Relaxed structures: Na2SrCoO4

Films of Na2SrCoO4 with (100) faces were cut to different thicknesses. Each has the bulk's composition, and bare surfaces. The in-plane lattice was held at the bulk's, and all atoms relaxed.

Na2SrCoO4 (I-4), spin-polarized, relaxed in PBEsol:
{"group": "I-4", "cell": {"a": 5.677, "c": 6.497}, "sites": [["Co", "2c", 0, 0.5, 0.25], ["Na", "2a", 0, 0, 0], ["Na", "2d", 0, 0.5, 0.75], ["O", "8g", 0.207, 0.7314, 0.2224], ["Sr", "2b", 0, 0, 0.5]]}

Na2SrCoO4 (I-4), spin-polarized, relaxed in HSE06:
{"group": "I-4", "cell": {"a": 5.661, "c": 6.748}, "sites": [["Co", "2c", 0, 0.5, 0.25], ["Na", "2a", 0, 0, 0], ["Na", "2d", 0, 0.5, 0.75], ["O", "8g", 0.2014, 0.7298, 0.1971], ["Sr", "2b", 0, 0, 0.5]]}

The (100) surface of Na2SrCoO4 (I-4), 5.7 Å film, spin-polarized, relaxed in r2SCAN:
16
Lattice="5.6756 0 0 0 6.5815 0 0 0 18.4667" pbc="T T F"
O 1.156 2.535 6.926
O 5.16 0.384 7
Na 0.076 4.769 7.368
Sr 2.916 0.275 7.951
Co 0.142 1.664 7.973
Na 2.772 3.274 8.384
O 1.532 5.081 9.059
O 4.406 1.762 9.161
O 4.107 5.052 9.306
O 1.306 1.79 9.407
Na 0.066 6.565 10.083
Sr 5.598 3.566 10.515
Co 2.695 4.955 10.493
Na 2.762 1.479 11.099
O 3.353 3.675 11.466
O 1.682 5.826 11.541

The (100) surface of Na2SrCoO4 (I-4), 5.7 Å film, spin-polarized, relaxed in PBEsol:
16
Lattice="5.6768 0 0 0 6.4973 0 0 0 18.4667" pbc="T T F"
O 1.317 2.285 6.92
O 5.098 0.416 6.979
Na 0.052 4.751 7.382
Sr 2.91 0.32 7.96
Co 0.162 1.623 7.98
Na 2.791 3.267 8.35
O 1.539 5.051 9.031
O 4.424 1.78 9.141
O 4.091 5.029 9.325
O 1.299 1.802 9.436
Na 0.047 0.018 10.117
Sr 5.605 3.568 10.506
Co 2.676 4.872 10.487
Na 2.786 1.502 11.084
O 3.417 3.665 11.488
O 1.521 5.533 11.546

The (100) surface of Na2SrCoO4 (I-4), 5.7 Å film, spin-polarized, relaxed in HSE06:
16
Lattice="5.6611 0 0 0 6.7483 0 0 0 18.4667" pbc="T T F"
O 0.905 2.775 6.941
O 5.142 0.389 7.004
Na 0.054 4.946 7.387
Co 0.09 1.698 7.945
Sr 2.934 0.204 8.039
Na 2.707 3.326 8.344
O 1.53 5.153 9.131
O 4.374 1.755 9.184
O 1.301 1.779 9.336
O 4.118 5.129 9.282
Na 0.124 6.7 10.123
Sr 5.557 3.578 10.428
Co 2.74 5.072 10.521
Na 2.777 1.572 11.08
O 3.35 3.763 11.463
O 1.925 6.149 11.525

The (100) surface of Na2SrCoO4 (I-4), 8.5 Å film, spin-polarized, relaxed in r2SCAN:
24
Lattice="5.6756 0 0 0 6.5815 0 0 0 21.3051" pbc="T T F"
O 1.31 2.188 6.819
O 5.1 0.232 6.945
Na 5.634 4.786 7.705
Sr 2.857 0.297 7.803
Co 0.108 1.559 7.858
Na 2.661 3.358 8.278
O 4.303 1.934 8.848
O 1.211 1.713 9.294
O 1.579 5.079 9.36
O 4.07 5.069 9.391
Na 0 0.031 10.653
Na 2.838 1.596 10.653
Sr 0 3.37 10.653
Co 2.838 5.096 10.653
O 1.605 5.069 11.914
O 4.096 5.079 11.945
O 4.465 1.713 12.011
O 1.373 1.934 12.457
Na 3.014 3.358 13.027
Co 5.568 1.559 13.447
Sr 2.819 0.297 13.502
Na 0.041 4.786 13.601
O 0.575 0.232 14.36
O 4.365 2.188 14.486

The (100) surface of Na2SrCoO4 (I-4), 8.5 Å film, spin-polarized, relaxed in PBEsol:
24
Lattice="5.6768 0 0 0 6.4973 0 0 0 21.3051" pbc="T T F"
O 0.995 2.549 6.83
O 5.086 0.269 6.913
Na 5.67 4.677 7.619
Sr 2.887 0.165 7.935
Co 0.055 1.574 7.867
Na 2.663 3.284 8.257
O 4.286 1.812 8.936
O 1.228 1.644 9.233
O 4.071 4.94 9.35
O 1.564 4.978 9.378
Na 0 0.001 10.653
Na 2.838 1.63 10.653
Sr 0 3.339 10.653
Co 2.838 4.974 10.653
O 4.113 4.978 11.927
O 1.606 4.94 11.955
O 4.448 1.644 12.073
O 1.39 1.812 12.369
Na 3.014 3.284 13.048
Sr 2.789 0.165 13.37
Co 5.622 1.574 13.438
Na 0.006 4.677 13.686
O 0.591 0.269 14.392
O 4.682 2.549 14.475

The (100) surface of Na2SrCoO4 (I-4), 8.5 Å film, spin-polarized, relaxed in HSE06:
24
Lattice="5.6611 0 0 0 6.7483 0 0 0 21.3051" pbc="T T F"
O 1.324 2.156 6.822
O 5.079 0.246 6.983
Sr 2.858 0.334 7.828
Na 5.605 4.998 7.756
Co 0.104 1.595 7.854
Na 2.637 3.434 8.224
O 4.285 2.037 8.803
O 1.193 1.724 9.303
O 1.596 5.151 9.35
O 4.07 5.213 9.42
Na 2.831 1.719 10.653
Sr 0 3.417 10.653
Co 2.831 5.204 10.653
Na 0 6.74 10.653
O 1.591 5.213 11.885
O 4.468 1.724 12.002
O 4.065 5.151 11.955
O 1.376 2.037 12.502
Na 3.024 3.434 13.081
Sr 2.803 0.334 13.477
Co 5.557 1.595 13.451
Na 0.056 4.998 13.549
O 0.583 0.246 14.322
O 4.337 2.156 14.483

The (100) surface of Na2SrCoO4 (I-4), 11.4 Å film, spin-polarized, relaxed in r2SCAN:
32
Lattice="5.6756 0 0 0 6.5815 0 0 0 24.1434" pbc="T T F"
O 4.886 0.227 6.932
O 0.743 2.565 6.912
Na 5.459 4.678 7.54
Sr 2.65 0.115 7.929
Co 5.519 1.517 7.909
Na 2.447 3.186 8.364
O 4.076 1.631 9.081
O 3.829 4.875 9.245
O 1.049 1.567 9.279
O 1.326 4.909 9.42
Na 5.427 6.518 10.425
Sr 5.35 3.235 10.531
Co 2.662 5.134 10.604
Na 2.53 1.566 10.98
O 1.659 6.062 11.696
O 3.938 4.866 11.819
O 4.576 1.575 12.324
O 1.179 2.772 12.447
Na 0.308 4.857 13.164
Co 0.176 1.844 13.539
Sr 3.164 6.526 13.613
Na 3.086 3.227 13.718
O 1.512 1.619 14.723
O 4.684 1.585 14.898
O 1.789 4.858 14.865
O 4.437 4.922 15.063
Na 0.391 6.477 15.779
Sr 0.188 3.406 16.215
Co 2.994 4.808 16.235
Na 3.055 1.387 16.604
O 3.627 3.517 17.211
O 2.095 5.856 17.231

The (100) surface of Na2SrCoO4 (I-4), 11.4 Å film, spin-polarized, relaxed in PBEsol:
32
Lattice="5.6768 0 0 0 6.4973 0 0 0 24.1434" pbc="T T F"
O 4.855 0.242 6.914
O 0.749 2.511 6.886
Na 5.475 4.62 7.541
Co 5.53 1.488 7.911
Sr 2.675 0.096 7.972
Na 2.468 3.153 8.343
O 4.104 1.614 9.081
O 3.855 4.801 9.247
O 1.059 1.552 9.265
O 1.349 4.859 9.403
Na 5.436 6.437 10.449
Sr 5.371 3.21 10.536
Co 2.683 5.063 10.605
Na 2.542 1.55 10.977
O 1.658 5.951 11.709
O 3.968 4.832 11.819
O 4.547 1.583 12.324
O 1.18 2.702 12.435
Na 0.297 4.799 13.166
Co 0.155 1.815 13.538
Sr 3.144 6.459 13.607
Na 3.079 3.188 13.694
O 1.489 1.611 14.741
O 4.66 1.552 14.896
O 1.78 4.801 14.878
O 4.411 4.863 15.062
Na 0.371 6.402 15.8
Sr 0.163 3.344 16.172
Co 2.986 4.737 16.232
Na 3.04 1.371 16.602
O 3.66 3.49 17.229
O 2.089 5.759 17.257

The (100) surface of Na2SrCoO4 (I-4), 14.2 Å film, spin-polarized, relaxed in r2SCAN:
40
Lattice="5.6756 0 0 0 6.5815 0 0 0 26.9817" pbc="T T F"
O 1.075 2.465 6.862
O 5.127 0.212 6.969
Na 0.005 4.663 7.567
Sr 2.873 0.17 7.906
Co 0.091 1.541 7.901
Na 2.691 3.246 8.284
O 4.315 1.765 9.003
O 1.272 1.628 9.292
O 4.04 4.943 9.333
O 1.551 4.964 9.291
Na 5.641 6.541 10.472
Sr 5.659 3.306 10.643
Co 2.786 5.011 10.605
Na 2.863 1.663 10.792
O 1.516 5.286 11.798
O 3.993 4.817 11.885
O 4.606 1.364 12.13
O 1.371 2.076 12.429
Sr 2.838 0.12 13.491
Co 0 1.724 13.491
Na 2.838 3.507 13.491
Na 0 5.084 13.491
O 4.304 2.076 14.552
O 1.07 1.364 14.852
O 1.683 4.817 15.097
O 4.16 5.286 15.184
Na 2.813 1.663 16.19
Sr 0.017 3.306 16.339
Co 2.889 5.011 16.377
Na 0.034 6.541 16.51
O 1.636 4.943 17.649
O 4.403 1.628 17.69
O 4.125 4.964 17.691
O 1.361 1.765 17.979
Na 2.984 3.246 18.698
Sr 2.803 0.17 19.076
Co 5.584 1.541 19.081
Na 5.671 4.663 19.415
O 0.548 0.212 20.012
O 4.601 2.465 20.119

The (100) surface of Na2SrCoO4 (I-4), 14.2 Å film, spin-polarized, relaxed in PBEsol:
40
Lattice="5.6768 0 0 0 6.4973 0 0 0 26.9817" pbc="T T F"
O 1.009 2.482 6.846
O 5.096 0.236 6.942
Na 0.001 4.62 7.589
Co 0.078 1.525 7.903
Sr 2.894 0.127 7.96
Na 2.689 3.214 8.258
O 4.32 1.743 9
O 1.269 1.601 9.259
O 1.558 4.909 9.294
O 4.056 4.872 9.323
Na 5.656 6.467 10.538
Co 2.8 4.935 10.61
Sr 5.67 3.286 10.656
Na 2.86 1.661 10.78
O 1.527 5.133 11.817
O 4.025 4.801 11.878
O 4.569 1.428 12.139
O 1.359 1.958 12.389
Sr 2.838 0.098 13.491
Co 0 1.695 13.491
Na 2.838 3.416 13.491
Na 0 4.996 13.491
O 4.318 1.958 14.592
O 1.108 1.428 14.843
O 1.652 4.801 15.104
O 4.15 5.133 15.164
Na 2.816 1.661 16.202
Sr 0.007 3.286 16.326
Co 2.877 4.935 16.372
Na 0.021 6.467 16.444
O 4.408 1.601 17.723
O 1.621 4.872 17.658
O 4.119 4.909 17.688
O 1.357 1.743 17.982
Na 2.988 3.214 18.724
Sr 2.783 0.127 19.021
Co 5.599 1.525 19.079
Na 5.676 4.62 19.392
O 0.581 0.236 20.04
O 4.667 2.482 20.136
